Relaxed structures: Sn6GeSi3

Biaxial strain was applied to Sn6GeSi3 in the (0001) plane. Positive strain is tensile. Indices refer to the conventional cell of the ordered crystal (R3m). The atoms and the rest of the lattice relaxed, so that the only stress is the imposed one.

Sn6GeSi3 (R3m), -1.5% biaxial strain in the (0001) plane, relaxed in r2SCAN (VASP):
{"group": "R3m", "cell": {"a": 4.274, "c": 53.946}, "sites": [["Ge", "3a", 0, 0, 0.6574], ["Si", "3a", 0, 0, 0.0471], ["Si", "3a", 0, 0, 0.445], ["Si", "3a", 0, 0, 0.702], ["Sn", "3a", 0, 0, 0.0957], ["Sn", "3a", 0, 0, 0.2549], ["Sn", "3a", 0, 0, 0.3072], ["Sn", "3a", 0, 0, 0.4929], ["Sn", "3a", 0, 0, 0.848], ["Sn", "3a", 0, 0, 0.8998]]}

Sn6GeSi3 (R3m), -1.5% biaxial strain in the (0001) plane, relaxed in PBEsol (VASP):
{"group": "R3m", "cell": {"a": 4.252, "c": 53.911}, "sites": [["Ge", "3a", 0, 0, 0.3422], ["Si", "3a", 0, 0, 0.2976], ["Si", "3a", 0, 0, 0.5554], ["Si", "3a", 0, 0, 0.9532], ["Sn", "3a", 0, 0, 0.1003], ["Sn", "3a", 0, 0, 0.1519], ["Sn", "3a", 0, 0, 0.5076], ["Sn", "3a", 0, 0, 0.6924], ["Sn", "3a", 0, 0, 0.7446], ["Sn", "3a", 0, 0, 0.9048]]}

Sn6GeSi3 (R3m), +1.5% biaxial strain in the (0001) plane, relaxed in r2SCAN (VASP):
{"group": "R3m", "cell": {"a": 4.404, "c": 53.188}, "sites": [["Ge", "3a", 0, 0, 0.6568], ["Si", "3a", 0, 0, 0.047], ["Si", "3a", 0, 0, 0.4448], ["Si", "3a", 0, 0, 0.7021], ["Sn", "3a", 0, 0, 0.0962], ["Sn", "3a", 0, 0, 0.2542], ["Sn", "3a", 0, 0, 0.3074], ["Sn", "3a", 0, 0, 0.4936], ["Sn", "3a", 0, 0, 0.8475], ["Sn", "3a", 0, 0, 0.9003]]}

Sn6GeSi3 (R3m), +1.5% biaxial strain in the (0001) plane, relaxed in PBEsol (VASP):
{"group": "R3m", "cell": {"a": 4.381, "c": 52.983}, "sites": [["Ge", "3a", 0, 0, 0.3429], ["Si", "3a", 0, 0, 0.2974], ["Si", "3a", 0, 0, 0.5556], ["Si", "3a", 0, 0, 0.9535], ["Sn", "3a", 0, 0, 0.0997], ["Sn", "3a", 0, 0, 0.1525], ["Sn", "3a", 0, 0, 0.5067], ["Sn", "3a", 0, 0, 0.6922], ["Sn", "3a", 0, 0, 0.7454], ["Sn", "3a", 0, 0, 0.9042]]}

Sn6GeSi3 (R3m), +3% biaxial strain in the (0001) plane, relaxed in r2SCAN (VASP):
{"group": "R3m", "cell": {"a": 4.469, "c": 52.847}, "sites": [["Ge", "3a", 0, 0, 0.3435], ["Si", "3a", 0, 0, 0.2979], ["Si", "3a", 0, 0, 0.5552], ["Si", "3a", 0, 0, 0.9532], ["Sn", "3a", 0, 0, 0.0994], ["Sn", "3a", 0, 0, 0.1527], ["Sn", "3a", 0, 0, 0.506], ["Sn", "3a", 0, 0, 0.6924], ["Sn", "3a", 0, 0, 0.7461], ["Sn", "3a", 0, 0, 0.9036]]}

Sn6GeSi3 (R3m), +3% biaxial strain in the (0001) plane, relaxed in PBEsol (VASP):
{"group": "R3m", "cell": {"a": 4.446, "c": 52.589}, "sites": [["Ge", "3a", 0, 0, 0.3432], ["Si", "3a", 0, 0, 0.2974], ["Si", "3a", 0, 0, 0.5557], ["Si", "3a", 0, 0, 0.9536], ["Sn", "3a", 0, 0, 0.0994], ["Sn", "3a", 0, 0, 0.1527], ["Sn", "3a", 0, 0, 0.5064], ["Sn", "3a", 0, 0, 0.692], ["Sn", "3a", 0, 0, 0.7457], ["Sn", "3a", 0, 0, 0.9039]]}

Sn6GeSi3 (R3m), +3% biaxial strain in the (0001) plane, other dimensions held, relaxed in r2SCAN (VASP):
{"group": "R3m", "cell": {"a": 4.469, "c": 53.547}, "sites": [["Ge", "3a", 0, 0, 0.3433], ["Si", "3a", 0, 0, 0.298], ["Si", "3a", 0, 0, 0.5551], ["Si", "3a", 0, 0, 0.953], ["Sn", "3a", 0, 0, 0.0996], ["Sn", "3a", 0, 0, 0.1526], ["Sn", "3a", 0, 0, 0.5062], ["Sn", "3a", 0, 0, 0.6926], ["Sn", "3a", 0, 0, 0.746], ["Sn", "3a", 0, 0, 0.9037]]}

Sn6GeSi3 (R3m), +3% biaxial strain in the (0001) plane, other dimensions held, relaxed in PBEsol (VASP):
{"group": "R3m", "cell": {"a": 4.446, "c": 53.413}, "sites": [["Ge", "3a", 0, 0, 0.343], ["Si", "3a", 0, 0, 0.2976], ["Si", "3a", 0, 0, 0.5554], ["Si", "3a", 0, 0, 0.9534], ["Sn", "3a", 0, 0, 0.0996], ["Sn", "3a", 0, 0, 0.1526], ["Sn", "3a", 0, 0, 0.5065], ["Sn", "3a", 0, 0, 0.6922], ["Sn", "3a", 0, 0, 0.7457], ["Sn", "3a", 0, 0, 0.904]]}
